Relaxed structures: In6TeSSe4

A uniaxial stress strained a sheet of In6TeSSe4 in its plane, at right angles to a shortest lattice vector. Positive strain is tensile. The atoms and the rest of the lattice relaxed, so that the only stress is the imposed one.

A sheet of In6TeSSe4, relaxed in r2SCAN (VASP):
12
Lattice="10.5204 -2.0325 0 0 4.065 0 0 0 18.5804" pbc="T T F"
Se 9.351 0 6.521
Se 2.361 0 6.581
Se 5.842 2.033 6.6
In 7.035 0 7.825
In 10.513 2.033 7.777
In 3.503 2.033 7.86
In 7.119 0 10.618
In 10.495 2.033 10.572
In 3.464 2.033 10.662
S 9.419 0 11.682
Se 2.262 0 11.885
Te 5.893 2.033 12.133

A sheet of In6TeSSe4, relaxed in PBE (GPAW):
12
Lattice="10.6034 -2.0481 0 0 4.0962 0 0 0 18.5804" pbc="T T F"
Se 9.425 0 6.498
Se 2.379 0 6.558
Se 5.887 2.048 6.576
In 7.091 0 7.816
In 10.596 2.048 7.77
In 3.53 2.048 7.851
In 7.174 0 10.628
In 10.578 2.048 10.583
In 3.493 2.048 10.672
S 9.49 0 11.702
Se 2.282 0 11.911
Te 5.939 2.048 12.151

A sheet of In6TeSSe4, +0.8% uniaxial strain in its plane, at right angles to a shortest lattice vector, relaxed in r2SCAN (VASP):
12
Lattice="10.6049 -2.028 0 0 4.0561 0 0 0 18.5804" pbc="T T F"
Se 9.423 0 6.527
Se 2.374 0 6.586
Se 5.885 2.028 6.607
In 7.096 0 7.825
In 10.601 2.028 7.778
In 3.533 2.028 7.858
In 7.184 0 10.618
In 10.583 2.028 10.574
In 3.495 2.028 10.661
S 9.49 0 11.679
Se 2.278 0 11.878
Te 5.936 2.028 12.124

A sheet of In6TeSSe4, +0.8% uniaxial strain in its plane, at right angles to a shortest lattice vector, relaxed in PBE (GPAW):
12
Lattice="10.6881 -2.0439 0 0 4.0877 0 0 0 18.5804" pbc="T T F"
Se 9.497 0 6.505
Se 2.393 0 6.563
Se 5.931 2.044 6.584
In 7.152 0 7.816
In 3.561 2.044 7.85
In 10.684 2.044 7.77
In 7.239 0 10.628
In 10.666 2.044 10.585
In 3.523 2.044 10.671
S 9.562 0 11.699
Se 2.297 0 11.904
Te 5.982 2.044 12.142

A sheet of In6TeSSe4, +1.6% uniaxial strain in its plane, at right angles to a shortest lattice vector, relaxed in r2SCAN (VASP):
12
Lattice="10.6891 -2.0239 0 0 4.0477 0 0 0 18.5804" pbc="T T F"
Se 9.494 0 6.534
Se 2.387 0 6.591
Se 5.928 2.024 6.615
In 0 0 7.779
In 7.157 0 7.825
In 3.564 2.024 7.856
In 7.248 0 10.618
In 10.67 2.024 10.576
In 3.525 2.024 10.659
S 9.561 0 11.676
Se 2.293 0 11.871
Te 5.978 2.024 12.115

A sheet of In6TeSSe4, +1.6% uniaxial strain in its plane, at right angles to a shortest lattice vector, relaxed in PBE (GPAW):
12
Lattice="10.7729 -2.0399 0 0 4.0798 0 0 0 18.5804" pbc="T T F"
Se 9.569 0 6.511
Se 2.406 0 6.568
Se 5.974 2.04 6.591
In 0 0 7.771
In 7.213 0 7.816
In 3.592 2.04 7.848
In 7.304 0 10.629
In 10.754 2.04 10.587
In 3.553 2.04 10.67
S 9.634 0 11.695
Se 2.313 0 11.898
Te 6.025 2.04 12.133

A sheet of In6TeSSe4, +3.2% uniaxial strain in its plane, at right angles to a shortest lattice vector, relaxed in r2SCAN (VASP):
12
Lattice="10.8574 -2.0163 0 0 4.0326 0 0 0 18.5804" pbc="T T F"
Se 9.638 0 6.547
Se 2.415 0 6.602
Se 6.015 2.016 6.63
In 0.007 0 7.781
In 7.278 0 7.825
In 3.625 2.016 7.853
In 7.376 0 10.619
In 10.844 2.016 10.58
In 3.584 2.016 10.657
S 9.705 0 11.669
Se 2.323 0 11.858
Te 6.063 2.016 12.096

A sheet of In6TeSSe4, +3.2% uniaxial strain in its plane, at right angles to a shortest lattice vector, relaxed in PBE (GPAW):
12
Lattice="10.9426 -2.0329 0 0 4.0658 0 0 0 18.5804" pbc="T T F"
Se 9.714 0 6.524
Se 2.434 0 6.579
Se 6.062 2.033 6.607
In 0.006 0 7.772
In 7.334 0 7.816
In 3.653 2.033 7.845
In 7.433 0 10.63
In 10.93 2.033 10.591
In 3.613 2.033 10.668
S 9.78 0 11.687
Se 2.343 0 11.884
Te 6.112 2.033 12.114

A sheet of In6TeSSe4, +3.2% uniaxial strain in its plane, at right angles to a shortest lattice vector, other dimensions held, relaxed in r2SCAN (VASP):
12
Lattice="10.8574 -2.0326 0 0 4.0652 0 0 0 18.5804" pbc="T T F"
Se 2.417 0 6.611
Se 9.641 0 6.555
Se 6.018 2.033 6.639
In 0.003 0 7.78
In 7.275 0 7.825
In 3.622 2.033 7.852
In 7.375 0 10.621
In 10.841 2.033 10.58
In 3.58 2.033 10.657
S 9.709 0 11.66
Se 2.326 0 11.849
Te 6.067 2.033 12.088

A sheet of In6TeSSe4, +3.2% uniaxial strain in its plane, at right angles to a shortest lattice vector, other dimensions held, relaxed in PBE (GPAW):
12
Lattice="10.9426 -2.0481 0 0 4.0962 0 0 0 18.5804" pbc="T T F"
Se 9.717 0 6.531
Se 2.437 0 6.587
Se 6.065 2.048 6.615
In 0.002 0 7.77
In 7.332 0 7.817
In 3.65 2.048 7.844
In 7.431 0 10.632
In 10.927 2.048 10.59
In 3.609 2.048 10.668
S 9.783 0 11.679
Se 2.346 0 11.876
Te 6.115 2.048 12.107
